Computed properties of Cu2MgSiO4 (C2/m)

This crystal was derived from Cu2ZnSiO4 (C2/m; itself made from CuInO2 by substitution) by replacing Zn by Mg.

How was it computed?
Our DFT code relaxed the cell in r2SCAN, with our DFT code's soft PAW datasets, plane waves to 500 eV, Gaussian smearing of 0.02 eV. A copy was also relaxed with the hybrid HSE06 (our DFT code) and PBEsol (our DFT code).

Computing times, on virtual CPUs of a shared AMD EPYC server
Method | k-points | One run
r2SCAN (our DFT code) | 9×9×5 | 90 s on 1 CPU
PBEsol (our DFT code) | 9×9×5 | 31 s on 1 CPU
PBE0 (our DFT code) | 5×5×3 | 43 s on 1 CPU
HSE06 (our DFT code) | 5×5×3 | 44 s on 1 CPU
RPA@r2SCAN (VASP) | n/a | not given
One run is the wall time to compute the 8-atom cell from scratch, at fixed geometry with those k-points, plus any analysis of its bands, orbitals and charges, which differs between methods. Semilocal runs correct the energies, forces and stresses of PBE0 (our DFT code) and HSE06 (our DFT code) for a coarse k-mesh, and a single run's time leaves them out. The RPA's time for a cell covers about twenty starts of its program, on the primitive cell and several k-meshes, which count as one run.

The HSE06 k-mesh is coarse, which can put its gap about 0.05 eV off.

Where are the atoms?
The crystal is monoclinic (C2/m). Its primitive cell in extended XYZ format, in Å:
8
Lattice="5.6608 -1.4151 0.1174 5.6608 1.4151 0.1174 -0.7904 0 5.0374" pbc="T T T"
O 0.845 0 0.854
O 9.686 0 4.418
O 6.02 0 3.842
O 4.512 0 1.43
Si 5.661 0 0.117
Cu 7.849 0 4.092
Cu 2.682 0 1.18
Mg -0.395 0 2.519

What does the calculation predict?
Property | Method and value
Band gap (eV) | r2SCAN gives 1.72, HSE06 gives 2.80, PBEsol gives 1.42
Formation energy (eV/atom) | r2SCAN gives −1.989, HSE06 gives −1.905, PBEsol gives −1.866
Volume per atom (Å³) | r2SCAN gives 10.12, HSE06 gives 10.19, PBEsol gives 10.14
Mean static permittivity | r2SCAN gives 9.4, PBEsol gives 9.9
Bulk modulus (GPa) | HSE06 gives 159, PBEsol gives 154

In r2SCAN the gap is indirect; the valence edge is mainly Cu d. PBE0 typically makes a semiconductor's gap 0.5 eV too wide. The hybrid PBE0 in our DFT code disagrees on the band gap, giving 3.53 eV. The force field rigid-ion Morse has no result, as it relaxes the crystal to another structure.

What is known of its stability?
At 0 K, r2SCAN finds no imaginary vibration at the zone centre. The RPA's numerical error is about 5 meV per atom in a crystal with a clear gap and 15 in one without, or at times three times that, so it doesn't resolve smaller differences. In RPA@r2SCAN (VASP), at the r2SCAN geometry, this crystal's formation energy from the elements is −2.059 eV/atom.